Relaxed structures from a DFT study of W on Sc's site in Sc2O3 (Ia-3)

They can include metastable forms and reference structures, such as a clean host or a free molecule. Learned potentials proposed many of the starting structures, and made any amorphous part.

A periodic cell (O48Sc31W, charge +3), relaxed in r2SCAN:
80
Lattice="0 0 -9.8336 0 9.8336 0 9.8336 0 0" pbc="T T T"
W 9.83 0.004 -9.832
Sc 2.493 2.836 -9.786
O 8.541 8.624 -9.079
O 3.546 1.297 -8.901
O 6.322 3.626 -8.902
O 1.379 6.26 -8.889
O 9.077 1.292 -8.627
O 5.852 6.321 -8.56
O 6.258 0.947 -8.455
O 0.934 3.547 -8.539
O 3.92 8.444 -8.546
O 1.207 9.076 -8.548
O 3.627 3.983 -8.439
O 8.543 5.914 -8.445
Sc 4.931 2.475 -7.715
Sc 0 7.326 -7.703
Sc 2.118 4.934 -7.362
Sc 7.027 4.934 -7.367
Sc 2.833 0.05 -7.341
Sc 7.702 0.001 -7.327
Sc 0.048 2.495 -6.999
Sc 4.896 7.363 -7.029
O 1.295 0.935 -6.288
O 8.556 3.981 -6.322
O 3.619 5.865 -6.301
O 8.884 8.452 -6.261
O 6.205 8.899 -6.326
O 3.981 1.396 -6.207
O 5.863 3.534 -6.215
O 0.932 6.323 -6.208
O 8.442 1.289 -5.914
O 1.396 3.629 -5.853
O 6.299 6.212 -5.869
O 3.512 8.559 -5.857
Sc 0 0 -4.919
Sc 4.917 0 -4.92
Sc 2.472 2.121 -4.904
Sc 7.362 2.805 -4.938
Sc -0.001 4.917 -4.919
Sc 4.917 4.917 -4.92
Sc 2.468 7.028 -4.903
Sc 7.358 7.712 -4.935
O 6.32 1.275 -3.983
O 3.534 3.62 -3.97
O 8.434 6.203 -3.987
O 1.39 8.544 -3.921
O 0.946 1.381 -3.574
O 8.899 3.511 -3.631
O 3.966 6.299 -3.623
O 5.849 8.436 -3.633
O 3.628 0.935 -3.515
O 6.212 3.967 -3.537
O 1.276 5.853 -3.516
O 8.536 8.898 -3.549
Sc 4.936 2.468 -2.807
Sc 9.782 7.335 -2.843
Sc 2.134 0.002 -2.514
Sc 2.803 4.897 -2.472
Sc 7.712 4.902 -2.477
Sc 6.994 9.784 -2.498
Sc 9.831 2.51 -2.135
Sc 4.902 7.358 -2.124
O 1.287 3.92 -1.393
O 6.202 5.848 -1.4
O 3.572 8.885 -1.384
O 8.624 0.751 -1.292
O 5.913 1.39 -1.29
O 3.979 3.512 -1.278
O 8.898 6.288 -1.3
O 0.755 8.545 -1.211
O 8.45 3.574 -0.952
O 3.51 6.205 -0.938
O 6.285 8.535 -0.938
O 1.287 1.206 -0.758
Sc 7.336 6.994 -0.052
Sc 4.916 0 -0.003
Sc 7.325 2.132 -0.002
Sc 4.916 4.917 -0.001
Sc 9.831 4.916 -0.002
Sc 2.51 7.699 -0.001

A periodic cell (O48Sc31W, charge +1, atomic moments summing to 1.9 μB), relaxed in r2SCAN:
80
Lattice="0 0 -9.8336 0 9.8336 0 9.8336 0 0" pbc="T T T"
Sc 7.364 2.108 -9.819
Sc 2.461 2.807 -9.824
O 3.53 1.292 -8.903
O 6.314 3.626 -8.896
O 1.39 6.225 -8.897
O 8.451 8.594 -8.919
O 8.923 1.338 -8.555
O 5.854 6.316 -8.552
O 0.933 3.527 -8.549
O 3.941 8.441 -8.549
O 1.244 8.963 -8.488
O 6.204 0.944 -8.439
O 3.621 3.975 -8.449
O 8.542 5.879 -8.442
Sc 4.916 2.466 -7.719
Sc 9.829 7.361 -7.732
Sc 2.815 0.028 -7.37
Sc 2.108 4.922 -7.379
Sc 7.023 4.925 -7.373
Sc 7.697 0.001 -7.344
Sc 0.015 2.468 -7.023
Sc 4.902 7.368 -7.031
O 1.287 0.935 -6.306
O 8.547 3.978 -6.316
O 3.622 5.854 -6.311
O 6.193 8.887 -6.311
O 3.975 1.395 -6.206
O 5.857 3.527 -6.208
O 0.932 6.318 -6.213
O 8.888 8.444 -6.221
O 8.441 1.29 -5.874
O 1.392 3.629 -5.861
O 6.304 6.207 -5.861
O 3.514 8.551 -5.862
Sc -0.001 0 -4.917
Sc 4.917 0.001 -4.919
Sc 2.461 2.117 -4.914
Sc 7.37 2.809 -4.924
Sc -0.001 4.916 -4.918
Sc 4.916 4.917 -4.92
Sc 2.461 7.022 -4.916
Sc 7.37 7.717 -4.924
O 6.319 1.282 -3.977
O 3.529 3.626 -3.977
O 8.439 6.205 -3.978
O 1.392 8.541 -3.966
O 0.943 1.392 -3.617
O 8.898 3.515 -3.626
O 3.975 6.306 -3.629
O 5.855 8.438 -3.632
O 3.638 0.946 -3.528
O 6.21 3.979 -3.527
O 1.284 5.856 -3.522
O 8.543 8.898 -3.531
Sc 4.931 2.463 -2.808
Sc 9.815 7.365 -2.815
Sc 2.806 4.907 -2.466
Sc 7.725 4.912 -2.46
Sc 2.131 9.832 -2.496
Sc 7.016 9.806 -2.469
Sc 0.001 2.472 -2.107
Sc 4.917 7.367 -2.117
O 8.587 0.87 -1.35
O 1.288 3.954 -1.396
O 6.21 5.857 -1.39
O 3.624 8.889 -1.401
O 5.889 1.392 -1.288
O 3.978 3.518 -1.286
O 8.899 6.307 -1.289
O 0.909 8.495 -1.283
O 1.38 1.239 -0.919
O 8.441 3.608 -0.941
O 3.517 6.206 -0.944
O 6.303 8.542 -0.937
W 9.832 -0.001 -0.003
Sc 4.916 4.917 -0.002
Sc 9.832 4.916 -0.002
Sc 7.37 7.026 -0.015
Sc 2.468 7.724 -0.019
Sc 4.915 9.832 -0.003

A periodic cell (O48Sc31W, charge -1, atomic moments summing to 2 μB), relaxed in r2SCAN:
80
Lattice="0 0 -9.8336 0 9.8336 0 9.8336 0 0" pbc="T T T"
Sc 7.383 7.056 -9.831
W 0.153 0.153 -9.683
Sc 2.359 2.738 -9.746
O 3.611 1.3 -8.953
O 6.298 3.635 -8.897
O 1.389 6.196 -8.911
O 8.492 8.594 -8.895
O 3.964 8.459 -8.561
O 8.769 1.455 -8.541
O 0.883 3.61 -8.536
O 8.521 5.869 -8.452
O 5.846 6.326 -8.55
O 6.194 0.923 -8.447
O 3.609 3.965 -8.428
O 1.294 8.769 -8.38
Sc 4.923 2.455 -7.737
Sc 9.815 7.348 -7.717
Sc 2.737 0.091 -7.475
Sc 2.097 4.922 -7.382
Sc 7.023 4.916 -7.374
Sc 7.717 9.829 -7.383
Sc 0.087 2.362 -7.096
Sc 4.888 7.394 -7.032
O 8.546 3.983 -6.318
O 3.623 5.857 -6.311
O 6.196 8.891 -6.316
O 1.298 0.884 -6.225
O 3.964 1.408 -6.227
O 5.856 3.525 -6.21
O 0.937 6.298 -6.2
O 8.874 8.422 -6.197
O 8.458 1.274 -5.871
O 1.407 3.609 -5.87
O 6.3 6.209 -5.855
O 3.515 8.547 -5.854
Sc 4.902 0.002 -4.944
Sc 2.454 2.098 -4.913
Sc 7.393 2.801 -4.946
Sc 0.002 4.893 -4.932
Sc 4.912 4.913 -4.924
Sc 2.461 7.024 -4.921
Sc 7.368 7.718 -4.914
Sc 9.825 9.819 -4.905
O 6.325 1.285 -3.988
O 3.525 3.625 -3.979
O 8.448 6.206 -3.977
O 1.383 8.521 -3.966
O 0.923 1.389 -3.641
O 8.889 3.52 -3.639
O 3.98 6.299 -3.626
O 5.858 8.451 -3.63
O 3.635 0.939 -3.537
O 6.208 3.98 -3.536
O 1.285 5.847 -3.51
O 8.543 8.883 -3.511
Sc 4.916 2.462 -2.812
Sc 0.003 7.383 -2.78
Sc 7.055 0.004 -2.452
Sc 7.718 4.922 -2.466
Sc 2.117 9.818 -2.488
Sc 2.8 4.888 -2.442
Sc 9.828 2.453 -2.119
Sc 4.921 7.37 -2.118
O 1.273 3.965 -1.376
O 6.205 5.859 -1.386
O 3.637 8.875 -1.415
O 8.592 0.942 -1.343
O 5.868 1.384 -1.313
O 3.982 3.517 -1.289
O 8.883 6.325 -1.29
O 0.94 8.492 -1.242
O 1.454 1.295 -1.067
O 8.421 3.638 -0.961
O 6.325 8.544 -0.953
O 3.519 6.197 -0.946
Sc 7.348 2.118 -0.018
Sc 4.892 4.903 0.001
Sc 9.818 4.929 -0.009
Sc 2.452 7.718 -0.006
Sc 4.929 9.825 -0.017

A periodic cell (O48Sc31W, atomic moments summing to 2.8 μB), relaxed in r2SCAN:
80
Lattice="0 0 -9.8336 0 9.8336 0 9.8336 0 0" pbc="T T T"
O 3.524 1.288 -8.898
O 6.306 3.629 -8.897
O 1.394 6.201 -8.895
O 8.43 8.548 -8.873
O 8.869 1.401 -8.55
O 0.936 3.525 -8.548
O 5.853 6.313 -8.548
O 3.976 8.442 -8.545
O 6.198 0.94 -8.442
O 3.625 3.975 -8.445
O 8.541 5.856 -8.444
O 1.286 8.868 -8.435
Sc 4.916 2.459 -7.725
Sc 9.83 7.366 -7.725
Sc 2.802 0.003 -7.38
Sc 7.72 0.002 -7.37
Sc 2.107 4.917 -7.377
Sc 7.022 4.918 -7.378
Sc 0.001 2.457 -7.033
Sc 4.913 7.375 -7.025
O 1.286 0.937 -6.311
O 8.544 3.979 -6.314
O 3.626 5.855 -6.312
O 6.202 8.894 -6.31
O 3.973 1.391 -6.209
O 5.854 3.525 -6.207
O 0.937 6.308 -6.206
O 8.892 8.44 -6.203
O 8.442 1.289 -5.859
O 1.39 3.625 -5.861
O 6.308 6.206 -5.857
O 3.52 8.546 -5.858
Sc -0.001 0 -4.918
Sc 4.916 0 -4.92
Sc 2.457 2.11 -4.919
Sc 7.375 2.808 -4.922
Sc -0.001 4.916 -4.918
Sc 4.916 4.917 -4.92
Sc 2.457 7.023 -4.918
Sc 7.373 7.724 -4.919
O 6.312 1.287 -3.981
O 3.524 3.628 -3.981
O 8.44 6.208 -3.979
O 1.391 8.542 -3.98
O 0.939 1.394 -3.635
O 8.893 3.525 -3.633
O 3.977 6.308 -3.63
O 5.857 8.442 -3.628
O 3.629 0.939 -3.529
O 6.205 3.977 -3.527
O 1.287 5.855 -3.524
O 8.544 8.896 -3.527
Sc 4.919 2.456 -2.813
Sc 9.828 7.377 -2.806
Sc 2.807 4.913 -2.461
Sc 7.725 4.917 -2.462
Sc 2.109 9.832 -2.47
Sc 7.029 9.831 -2.458
Sc 0.001 2.468 -2.114
Sc 4.916 7.375 -2.112
O 8.546 0.965 -1.404
O 1.289 3.977 -1.393
O 6.207 5.857 -1.394
O 3.631 8.893 -1.397
O 5.854 1.391 -1.292
O 3.978 3.521 -1.29
O 8.895 6.309 -1.29
O 0.963 8.432 -1.289
O 1.401 1.286 -0.966
O 8.437 3.632 -0.943
O 3.525 6.203 -0.943
O 6.308 8.545 -0.94
W 9.832 0 -0.003
Sc 7.365 2.111 -0.004
Sc 2.454 2.803 0
Sc 4.916 4.917 -0.002
Sc 9.832 4.917 -0.002
Sc 7.377 7.029 -0.005
Sc 2.466 7.721 -0.002
Sc 4.915 9.832 -0.002

A periodic cell (O48Sc31W, charge +2, atomic moments summing to 1 μB), relaxed in r2SCAN:
80
Lattice="0 0 -9.8336 0 9.8336 0 9.8336 0 0" pbc="T T T"
Sc 2.48 2.826 -9.799
O 8.51 8.604 -8.995
O 3.534 1.293 -8.904
O 6.317 3.629 -8.899
O 1.387 6.234 -8.893
O 8.991 1.321 -8.607
O 5.851 6.321 -8.556
O 0.93 3.537 -8.542
O 3.937 8.44 -8.546
O 1.227 8.99 -8.514
O 6.234 0.941 -8.447
O 3.625 3.982 -8.439
O 8.541 5.897 -8.444
Sc 4.923 2.469 -7.722
Sc 0.002 7.335 -7.712
Sc 2.825 0.034 -7.357
Sc 2.114 4.926 -7.366
Sc 7.021 4.932 -7.369
Sc 7.708 9.83 -7.337
Sc 0.035 2.48 -7.01
Sc 4.902 7.367 -7.025
O 1.293 0.93 -6.301
O 8.552 3.981 -6.324
O 3.621 5.86 -6.305
O 6.204 8.896 -6.32
O 3.98 1.395 -6.211
O 5.857 3.531 -6.214
O 0.935 6.318 -6.207
O 8.89 8.443 -6.237
O 8.439 1.291 -5.899
O 1.395 3.626 -5.855
O 6.302 6.212 -5.86
O 3.511 8.553 -5.856
Sc 4.915 -0.001 -4.919
Sc 9.832 -0.001 -4.92
Sc 2.469 2.113 -4.912
Sc 7.365 2.811 -4.934
Sc 4.915 4.917 -4.918
Sc 9.832 4.916 -4.92
Sc 2.466 7.022 -4.904
Sc 7.363 7.719 -4.927
O 6.319 1.281 -3.983
O 3.528 3.622 -3.978
O 8.437 6.207 -3.983
O 1.391 8.543 -3.939
O 0.941 1.388 -3.602
O 8.897 3.515 -3.631
O 3.974 6.302 -3.625
O 5.851 8.438 -3.628
O 3.627 0.937 -3.518
O 6.21 3.973 -3.533
O 1.279 5.851 -3.515
O 8.539 8.902 -3.538
Sc 4.928 2.467 -2.813
Sc 9.797 7.353 -2.828
Sc 2.124 0.002 -2.501
Sc 2.811 4.902 -2.469
Sc 7.717 4.907 -2.473
Sc 7.006 9.798 -2.482
Sc 9.83 2.498 -2.126
Sc 4.907 7.364 -2.117
O 1.29 3.936 -1.395
O 6.206 5.851 -1.399
O 3.598 8.892 -1.39
O 8.604 0.843 -1.324
O 5.895 1.393 -1.293
O 3.979 3.512 -1.282
O 8.9 6.296 -1.297
O 0.84 8.512 -1.231
O 8.443 3.598 -0.946
O 3.514 6.205 -0.939
O 6.297 8.54 -0.935
O 1.322 1.229 -0.844
W -0.001 0 -0.002
Sc 4.916 0 -0.002
Sc 7.333 2.124 0
Sc 4.915 4.917 -0.003
Sc 9.832 4.916 -0.003
Sc 7.351 7.007 -0.039
Sc 2.498 7.709 -0.005

A periodic cell (O48Sc31W, charge +3), relaxed in r2SCAN:
80
Lattice="0 0 -9.8336 0 9.8336 0 9.8336 0 0" pbc="T T T"
O 6.31 3.64 -8.889
O 1.384 6.262 -8.871
O 8.499 8.552 -8.891
O 3.378 1.179 -8.743
O 8.89 1.395 -8.555
O 0.925 3.555 -8.559
O 5.829 6.344 -8.552
O 3.912 8.541 -8.463
O 6.178 0.949 -8.447
O 3.625 3.93 -8.448
O 8.532 5.867 -8.429
O 1.41 9.017 -8.338
Sc 4.962 2.508 -7.725
Sc 9.795 7.331 -7.699
W 2.831 0.005 -7.371
Sc 7.726 0 -7.378
Sc 2.113 4.914 -7.378
Sc 7.028 4.918 -7.379
Sc 9.794 2.503 -7.058
Sc 4.959 7.327 -7.027
O 1.404 0.822 -6.413
O 3.917 1.299 -6.288
O 8.531 3.967 -6.324
O 3.623 5.902 -6.31
O 6.176 8.885 -6.309
O 5.831 3.495 -6.202
O 0.925 6.277 -6.199
O 8.889 8.437 -6.201
O 3.375 8.653 -6.008
O 8.499 1.282 -5.865
O 1.383 3.571 -5.884
O 6.309 6.192 -5.865
Sc 4.983 0.01 -4.874
Sc 2.461 2.132 -4.874
Sc 7.388 2.797 -4.917
Sc 4.916 4.921 -4.91
Sc 9.821 4.895 -4.912
Sc 2.405 6.983 -4.893
Sc 7.383 7.701 -4.917
Sc 9.803 9.794 -4.879
O 6.317 1.273 -3.992
O 3.521 3.624 -3.985
O 8.448 6.2 -3.977
O 1.414 8.536 -3.976
O 0.956 1.389 -3.668
O 3.647 0.934 -3.553
O 8.885 3.513 -3.637
O 3.966 6.317 -3.636
O 5.853 8.448 -3.633
O 6.201 3.969 -3.534
O 1.288 5.844 -3.534
O 8.555 8.886 -3.521
Sc 4.922 2.471 -2.804
Sc 0 7.357 -2.789
Sc 2.13 0 -2.463
Sc 7.048 0 -2.459
Sc 2.806 4.916 -2.462
Sc 7.715 4.917 -2.461
Sc 0.001 2.477 -2.133
Sc 4.92 7.364 -2.12
O 8.557 0.948 -1.401
O 1.289 3.989 -1.387
O 6.2 5.866 -1.389
O 3.645 8.901 -1.366
O 5.852 1.389 -1.288
O 3.966 3.517 -1.284
O 8.887 6.32 -1.285
O 0.956 8.445 -1.254
O 1.413 1.294 -0.947
O 8.449 3.633 -0.947
O 3.521 6.209 -0.938
O 6.316 8.559 -0.927
Sc 9.803 0.038 -0.042
Sc 7.385 2.133 -0.005
Sc 2.405 2.846 -0.03
Sc 4.92 4.914 -0.012
Sc 9.82 4.938 -0.009
Sc 7.39 7.035 -0.005
Sc 2.46 7.7 -0.048
Sc 4.983 9.827 -0.049

A periodic cell (O48Sc31W, charge +1, atomic moments summing to 1.9 μB), relaxed in r2SCAN:
80
Lattice="0 0 -9.8336 0 9.8336 0 9.8336 0 0" pbc="T T T"
O 6.308 3.631 -8.892
O 1.39 6.223 -8.887
O 8.463 8.549 -8.896
O 3.457 1.233 -8.835
O 8.889 1.396 -8.551
O 0.936 3.534 -8.551
O 5.849 6.319 -8.549
O 3.97 8.453 -8.538
O 6.194 0.942 -8.445
O 3.629 3.956 -8.443
O 8.541 5.861 -8.438
O 1.324 8.932 -8.413
Sc 4.931 2.467 -7.714
Sc 9.823 7.361 -7.717
W 2.795 0 -7.377
Sc 7.727 0 -7.378
Sc 2.114 4.917 -7.378
Sc 7.026 4.917 -7.377
Sc 9.823 2.473 -7.039
Sc 4.929 7.366 -7.039
O 1.322 0.905 -6.342
O 8.541 3.973 -6.316
O 3.628 5.878 -6.313
O 6.195 8.89 -6.31
O 3.97 1.378 -6.216
O 5.848 3.518 -6.205
O 0.935 6.3 -6.204
O 8.89 8.438 -6.204
O 8.463 1.285 -5.86
O 1.39 3.611 -5.868
O 6.309 6.202 -5.862
O 3.455 8.603 -5.92
Sc 4.939 0.014 -4.913
Sc 2.462 2.117 -4.902
Sc 7.381 2.806 -4.918
Sc 4.917 4.922 -4.918
Sc 9.831 4.91 -4.917
Sc 2.439 7.016 -4.914
Sc 7.375 7.715 -4.917
Sc 9.819 9.819 -4.9
O 6.311 1.285 -3.985
O 3.525 3.629 -3.981
O 8.444 6.204 -3.979
O 1.397 8.54 -3.975
O 0.943 1.391 -3.644
O 8.892 3.522 -3.634
O 3.972 6.317 -3.636
O 5.851 8.446 -3.633
O 3.635 0.94 -3.532
O 6.204 3.976 -3.53
O 1.292 5.854 -3.532
O 8.547 8.893 -3.525
Sc 4.919 2.463 -2.807
Sc 9.833 7.369 -2.802
Sc 2.115 0.001 -2.462
Sc 7.028 0.001 -2.46
Sc 2.807 4.915 -2.461
Sc 7.722 4.917 -2.46
Sc 0 2.466 -2.12
Sc 4.919 7.371 -2.115
O 8.547 0.943 -1.397
O 1.291 3.98 -1.389
O 6.204 5.857 -1.391
O 3.634 8.895 -1.389
O 5.851 1.389 -1.288
O 3.972 3.517 -1.284
O 8.893 6.311 -1.288
O 0.943 8.443 -1.278
O 1.395 1.292 -0.946
O 8.444 3.63 -0.944
O 3.523 6.205 -0.942
O 6.31 8.548 -0.936
Sc 9.817 0.015 -0.021
Sc 7.375 2.118 -0.003
Sc 2.438 2.816 -0.009
Sc 4.918 4.913 -0.003
Sc 9.829 4.923 -0.003
Sc 7.382 7.027 -0.004
Sc 2.462 7.717 -0.02
Sc 4.938 9.82 -0.009

A periodic cell (O48Sc31W, charge -1, atomic moments summing to 1.8 μB), relaxed in r2SCAN:
80
Lattice="0 0 -9.8336 0 9.8336 0 9.8336 0 0" pbc="T T T"
Sc 4.89 0.018 -9.793
Sc 9.824 4.942 -9.83
Sc 7.394 7.035 -9.814
O 3.592 1.372 -9.041
O 6.281 3.62 -8.895
O 1.398 6.242 -8.897
O 8.473 8.557 -8.898
O 8.875 1.421 -8.572
O 0.924 3.548 -8.564
O 5.852 6.32 -8.545
O 1.298 9.01 -8.512
O 6.207 0.934 -8.431
O 3.612 3.994 -8.449
O 8.54 5.851 -8.435
O 3.906 8.441 -8.44
Sc 4.86 2.408 -7.746
Sc 0.1 7.449 -7.677
Sc 7.738 0.007 -7.381
Sc 2.087 4.909 -7.383
Sc 7.018 4.907 -7.383
Sc 9.801 2.488 -7.053
W 2.597 9.489 -7.074
Sc 4.954 7.365 -7
O 1.262 1.024 -6.415
O 8.513 3.974 -6.304
O 3.607 5.861 -6.334
O 6.243 8.898 -6.313
O 3.898 1.256 -6.243
O 5.812 3.483 -6.205
O 0.847 6.199 -6.222
O 8.862 8.423 -6.209
O 8.453 1.281 -5.875
O 1.384 3.617 -5.857
O 6.316 6.188 -5.853
O 3.728 8.481 -5.666
Sc 2.365 7.094 -5.051
Sc 0.111 9.748 -5.01
Sc 4.993 0.033 -4.907
Sc 2.464 2.103 -4.934
Sc 7.37 2.796 -4.931
Sc 4.892 4.927 -4.922
Sc 9.825 4.893 -4.902
Sc 7.393 7.72 -4.907
O 3.517 3.623 -3.997
O 8.432 6.195 -3.962
O 6.347 1.301 -3.947
O 1.415 8.537 -3.892
O 0.964 1.383 -3.672
O 8.87 3.506 -3.631
O 1.282 5.868 -3.557
O 3.992 6.303 -3.632
O 5.894 8.449 -3.615
O 3.658 0.956 -3.52
O 6.197 3.985 -3.531
O 8.571 8.887 -3.538
Sc 4.926 2.47 -2.794
Sc 0.004 7.378 -2.8
Sc 2.128 0.014 -2.456
Sc 7.711 4.917 -2.456
Sc 2.807 4.951 -2.497
Sc 7.048 9.821 -2.447
Sc 0.008 2.468 -2.139
Sc 4.92 7.377 -2.123
O 8.546 0.963 -1.411
O 1.279 4.005 -1.423
O 6.204 5.859 -1.385
O 3.638 8.893 -1.373
O 5.859 1.386 -1.283
O 3.98 3.566 -1.315
O 8.889 6.319 -1.286
O 0.937 8.448 -1.271
O 1.379 1.313 -0.979
O 8.438 3.636 -0.943
O 3.52 6.225 -0.94
O 6.318 8.544 -0.925
Sc 9.816 0.036 -0.036
Sc 7.359 2.123 -0.009
Sc 2.461 2.824 -0.023
Sc 4.906 4.926 0
Sc 2.464 7.742 -0.012

A periodic cell (O48Sc31W, charge -3), relaxed in r2SCAN:
80
Lattice="0 0 -9.8336 0 9.8336 0 9.8336 0 0" pbc="T T T"
Sc 4.893 0.017 -9.799
Sc 9.809 4.95 -9.831
Sc 7.389 7.031 -9.796
Sc 2.473 7.767 -9.777
O 3.611 1.399 -9.082
O 6.275 3.626 -8.908
O 1.376 6.236 -8.919
O 8.477 8.553 -8.9
O 8.847 1.437 -8.598
O 0.912 3.553 -8.581
O 3.596 4.003 -8.456
O 8.51 5.819 -8.452
O 5.831 6.316 -8.544
O 3.979 8.496 -8.472
O 1.308 9.057 -8.517
O 6.21 0.942 -8.443
Sc 4.852 2.401 -7.763
Sc 0.168 7.505 -7.635
Sc 7.732 0.007 -7.379
Sc 2.063 4.909 -7.379
Sc 6.99 4.924 -7.377
Sc 9.777 2.498 -7.067
Sc 4.876 7.399 -6.996
W 2.56 9.464 -6.985
O 1.237 1.095 -6.547
O 3.934 1.257 -6.272
O 8.48 3.989 -6.294
O 3.592 5.8 -6.318
O 6.231 8.906 -6.324
O 5.802 3.478 -6.211
O 0.793 6.168 -6.231
O 8.833 8.416 -6.217
O 8.433 1.285 -5.9
O 1.37 3.626 -5.863
O 6.293 6.194 -5.845
O 3.763 8.416 -5.55
Sc 2.325 7.108 -5.094
Sc 0.25 9.703 -5.103
Sc 2.445 2.03 -4.998
Sc 4.965 0.029 -4.925
Sc 7.364 2.782 -4.945
Sc 4.87 4.922 -4.922
Sc 9.817 4.877 -4.901
Sc 7.385 7.728 -4.913
O 6.346 1.293 -3.95
O 3.503 3.602 -4.003
O 8.412 6.181 -3.96
O 1.411 8.474 -3.827
O 0.957 1.359 -3.686
O 8.857 3.487 -3.634
O 1.26 5.834 -3.555
O 4.002 6.276 -3.607
O 5.899 8.443 -3.607
O 3.667 0.943 -3.501
O 6.193 3.974 -3.533
O 8.571 8.863 -3.534
Sc 4.907 2.46 -2.812
Sc 9.827 7.378 -2.793
Sc 2.8 4.944 -2.511
Sc 7.699 4.911 -2.463
Sc 2.123 9.826 -2.471
Sc 7.058 9.811 -2.469
Sc 0.011 2.446 -2.158
Sc 4.907 7.378 -2.122
O 8.549 0.961 -1.425
O 1.268 3.996 -1.434
O 6.197 5.855 -1.385
O 3.635 8.891 -1.371
O 5.867 1.393 -1.303
O 3.976 3.566 -1.322
O 8.867 6.313 -1.283
O 0.93 8.437 -1.252
O 1.385 1.312 -0.991
O 8.43 3.633 -0.961
O 3.511 6.228 -0.927
O 6.323 8.542 -0.927
Sc 9.829 0.029 -0.026
Sc 7.352 2.123 -0.025
Sc 2.452 2.83 -0.029
Sc 4.892 4.933 0

A periodic cell (O48Sc31W, charge -2, atomic moments summing to 1 μB), relaxed in r2SCAN:
80
Lattice="0 0 -9.8336 0 9.8336 0 9.8336 0 0" pbc="T T T"
Sc 4.898 0.022 -9.794
Sc 4.901 4.927 -9.828
Sc 9.816 4.94 -9.826
Sc 7.391 7.029 -9.799
Sc 2.473 7.746 -9.81
O 3.61 1.392 -9.068
O 6.28 3.622 -8.896
O 1.387 6.23 -8.914
O 8.477 8.551 -8.896
O 8.872 1.417 -8.575
O 0.916 3.543 -8.563
O 5.839 6.315 -8.538
O 3.954 8.474 -8.469
O 1.307 9.035 -8.508
O 6.212 0.938 -8.428
O 3.604 3.999 -8.446
O 8.526 5.832 -8.438
Sc 4.854 2.403 -7.75
Sc 0.138 7.462 -7.656
Sc 2.072 4.907 -7.377
Sc 7.002 4.916 -7.374
Sc 7.734 9.829 -7.375
Sc 9.796 2.477 -7.045
Sc 4.883 7.375 -6.995
W 2.571 9.451 -7.047
O 1.268 1.052 -6.437
O 3.899 1.247 -6.251
O 8.499 3.972 -6.299
O 3.595 5.814 -6.313
O 6.232 8.895 -6.321
O 5.804 3.475 -6.201
O 0.8 6.168 -6.229
O 8.849 8.412 -6.211
O 8.44 1.276 -5.884
O 1.379 3.615 -5.848
O 6.299 6.189 -5.846
O 3.737 8.469 -5.591
Sc 2.326 7.119 -5.1
Sc 0.176 9.724 -5.051
Sc 4.986 0.035 -4.916
Sc 2.465 2.092 -4.942
Sc 7.368 2.787 -4.934
Sc 4.883 4.932 -4.912
Sc 9.819 4.882 -4.894
Sc 7.387 7.721 -4.91
O 3.511 3.618 -3.993
O 8.419 6.184 -3.956
O 6.35 1.298 -3.94
O 1.414 8.513 -3.846
O 0.973 1.375 -3.672
O 8.864 3.491 -3.626
O 1.269 5.854 -3.556
O 4.004 6.293 -3.612
O 5.898 8.448 -3.609
O 3.661 0.955 -3.512
O 6.197 3.978 -3.525
O 8.571 8.871 -3.531
Sc 4.922 2.468 -2.795
Sc 0.001 7.378 -2.793
Sc 2.128 0.001 -2.453
Sc 7.706 4.912 -2.454
Sc 2.804 4.958 -2.502
Sc 7.056 9.814 -2.456
Sc 0.01 2.456 -2.141
Sc 4.917 7.378 -2.12
O 8.55 0.958 -1.411
O 1.272 4 -1.427
O 6.202 5.855 -1.38
O 3.639 8.893 -1.368
O 5.871 1.395 -1.289
O 3.979 3.569 -1.316
O 8.879 6.313 -1.28
O 0.937 8.439 -1.253
O 1.382 1.312 -0.975
O 8.434 3.63 -0.945
O 3.517 6.227 -0.929
O 6.325 8.544 -0.922
Sc 9.819 0.027 -0.03
Sc 7.359 2.12 -0.007
Sc 2.459 2.831 -0.022

A periodic cell (O48Sc31W, atomic moments summing to 2.8 μB), relaxed in r2SCAN:
80
Lattice="0 0 -9.8336 0 9.8336 0 9.8336 0 0" pbc="T T T"
Sc 7.378 7.031 -9.83
O 3.505 1.289 -8.959
O 6.306 3.631 -8.897
O 1.397 6.211 -8.896
O 8.454 8.551 -8.895
O 8.893 1.395 -8.548
O 0.925 3.539 -8.547
O 5.847 6.318 -8.543
O 3.981 8.441 -8.544
O 1.309 8.9 -8.472
O 6.204 0.94 -8.445
O 3.624 3.97 -8.442
O 8.542 5.865 -8.438
Sc 4.918 2.456 -7.735
Sc 0.018 7.384 -7.727
W 2.842 0.008 -7.383
Sc 7.728 -0.001 -7.377
Sc 2.106 4.917 -7.378
Sc 7.026 4.918 -7.377
Sc 0.019 2.447 -7.028
Sc 4.913 7.379 -7.019
O 1.31 0.928 -6.278
O 8.543 3.969 -6.316
O 3.623 5.864 -6.314
O 6.202 8.892 -6.31
O 3.982 1.396 -6.212
O 5.848 3.519 -6.212
O 0.925 6.295 -6.207
O 8.892 8.437 -6.205
O 8.455 1.282 -5.859
O 1.396 3.622 -5.859
O 6.305 6.204 -5.857
O 3.494 8.55 -5.805
Sc 2.454 2.108 -4.902
Sc 7.377 2.801 -4.926
Sc 4.912 4.917 -4.921
Sc 9.827 4.908 -4.92
Sc 2.441 7.019 -4.92
Sc 7.376 7.722 -4.918
Sc 0.004 9.821 -4.912
Sc 4.921 9.832 -4.919
O 6.311 1.287 -3.98
O 3.524 3.629 -3.979
O 8.437 6.201 -3.981
O 1.383 8.536 -3.963
O 0.937 1.394 -3.629
O 8.885 3.521 -3.634
O 3.975 6.305 -3.63
O 5.856 8.442 -3.63
O 3.631 0.944 -3.524
O 6.204 3.979 -3.533
O 1.28 5.85 -3.524
O 8.543 8.889 -3.525
Sc 4.919 2.462 -2.809
Sc 9.828 7.371 -2.804
Sc 2.106 0.001 -2.461
Sc 7.03 0.001 -2.461
Sc 2.803 4.915 -2.461
Sc 7.72 4.917 -2.46
Sc 9.828 2.463 -2.117
Sc 4.917 7.372 -2.114
O 8.544 0.945 -1.395
O 1.279 3.984 -1.398
O 6.203 5.855 -1.389
O 3.63 8.891 -1.398
O 5.858 1.394 -1.291
O 3.976 3.528 -1.291
O 8.887 6.311 -1.287
O 0.938 8.44 -1.291
O 1.381 1.296 -0.956
O 8.437 3.631 -0.941
O 3.523 6.205 -0.944
O 6.313 8.546 -0.944
Sc 0.005 0.011 -0.005
Sc 4.924 0.001 -0.006
Sc 7.378 2.111 -0.001
Sc 2.44 2.814 -0.002
Sc 4.912 4.918 -0.001
Sc 9.827 4.925 0
Sc 2.455 7.726 -0.017
